SrPdPt3Ag (R3m)

SrPdPt3Ag was derived from SrPd4Ag (F-43m) by replacing 75% of the Pd by Pt in an ordered pattern.

We optimised the atoms and lattice with plane-wave r2SCAN, keeping the symmetry. For comparison we relaxed it with the hybrid HSE06, PBEsol and the machine-learned potential PET-OMAD-S.

Computing times, on virtual CPUs of a shared AMD EPYC server
Method | k-points | One run
r2SCAN | 9×9×9 | 1.7 min on 1 CPU
PBEsol | 9×9×9 | 67 s on 1 CPU
r2SCAN+SOC | 9×9×9 | 1.7 min on 2 CPUs
HSE06 | 7×7×7 | 66 s on 6 CPUs
PET-OMAD-S | n/a | under 1 s on 1 CPU
One run is the wall time to compute the 6-atom cell from scratch, at fixed geometry with those k-points, plus any analysis of its bands, orbitals and charges, which differs between methods.

HSE06 tends to make a metal's bands too wide and its moments too large, so a GGA is often nearer to measurement. The density of states is a broadened average over interpolated bands, and can be 20% or more from the value at the Fermi level itself.

The crystal is trigonal (R3m). Its primitive cell in fractional coordinates:
a, b, c = 5.379, 5.379, 5.406 Å; α, β, γ = 60.17°, 60.17°, 60°
Sr 0.9999 0.9999 0.0003
Pt 0.375 0.8741 0.3758
Pt 0.375 0.375 0.3758
Pt 0.8741 0.375 0.3758
Pd 0.3754 0.3754 0.8737
Ag 0.7505 0.7505 0.7486

At 0 K, r2SCAN finds no imaginary vibration at the zone centre. Its r2SCAN energy of mixing from SrPd4Ag and SrPt4Ag in the F-43m structure is −4 meV/atom.

Property | r2SCAN | HSE06 | PBEsol | PET-OMAD-S
Formation energy (eV/atom) | −0.500 | −0.517 | −0.408 | −0.399
Volume per atom (Å³) | 18.48 | 18.49 | 18.01 | 17.95
Bulk modulus (GPa) | n/a | n/a | 151 | 143
Density of states within 0.4 eV of E_F (states/eV per atom) | 0.54 | 0.43 | 0.58 | n/a
Shear modulus (GPa) | n/a | n/a | 59 | 58
Debye temperature from elasticity (K) | n/a | n/a | 265 | 263

It has no band gap in r2SCAN. It has none in HSE06 either.